Computed properties of HgZn4SSe4 (I-4m2)

This crystal was derived from CdZn4SSe4 (I-4m2; itself made from CdZn4Se5 by substitution) by replacing Cd by Hg.

Method
We optimised the atoms and lattice with plane-wave PBEsol in VASP, keeping the symmetry. We then ran G0W0@HSE06 (VASP) on the result. For comparison we relaxed it with the machine-learned potential PET-OMat-S.

Computing times, on virtual CPUs of a shared Intel Xeon server
Method | k-points | One run
PBEsol (VASP) | 6×6×6 | 3.2 min on 1 CPU
r2SCAN (VASP) | 6×6×6 | 2.4 min on 8 CPUs
HSE06 (VASP) | 3×3×3 | 3.7 min on 12 CPUs
RS-DDH (VASP) | 3×3×3 | 2.3 min on 12 CPUs
G0W0@HSE06 (VASP) | 2×2×2 | 27 min on 16 CPUs
evGW0@r2SCAN (VASP) | 2×2×2 | 14 min on 16 CPUs
PET-OMat-S | n/a | under 1 s on 1 CPU
One run is the wall time to compute the 10-atom cell from scratch, at fixed geometry with those k-points, plus any analysis of its bands, orbitals and charges, which differs between methods. One run of RS-DDH (VASP) leaves out the run for its permittivity.

The G0W0@HSE06 gap is rough, as its basis and k-mesh aren't fully converged. Spin-orbit coupling is left out of the properties listed below, though the crystal holds Hg. The formation energy's elemental references include the S8 molecule.

Properties
Property | Method and value
Band gap (eV) | PBEsol gives 0.62, G0W0@HSE06 gives 2.03
Formation energy (eV/atom) | PBEsol gives −0.582, PET-OMat-S gives −0.611
Volume per atom (Å³) | PBEsol gives 22.93, PET-OMat-S gives 24.20
Bulk modulus (GPa) | PBEsol gives 64, PET-OMat-S gives 55
Harmonic-mean electron mass (m_e) | PBEsol gives 0.069
Harmonic-mean hole mass (m_e) | PBEsol gives 0.18

In PBEsol the gap is direct; the valence edge is mainly Se p; the conduction edge is mainly Zn s and Se s. The self-consistent evGW0@r2SCAN in the program VASP gives a band gap of 1.82 eV.

Stability
At 0 K, PBEsol finds no imaginary vibration at the zone centre.

Structure
{"space_group": "I-4m2 (No. 119)", "abc_angstrom": [4.004, 4.004, 28.608], "angles": [90, 90, 90], "sites": [["S", "2c", 0, 0.5, 0.25], ["Zn", "4e", 0, 0, 0.1083], ["Zn", "4e", 0, 0, 0.2937], ["Se", "4f", 0.5, 0, 0.1573], ["Se", "4f", 0, 0.5, 0.0598], ["Hg", "2b", 0, 0, 0.5]]}

Hg has 4 Se at 2.63 Å.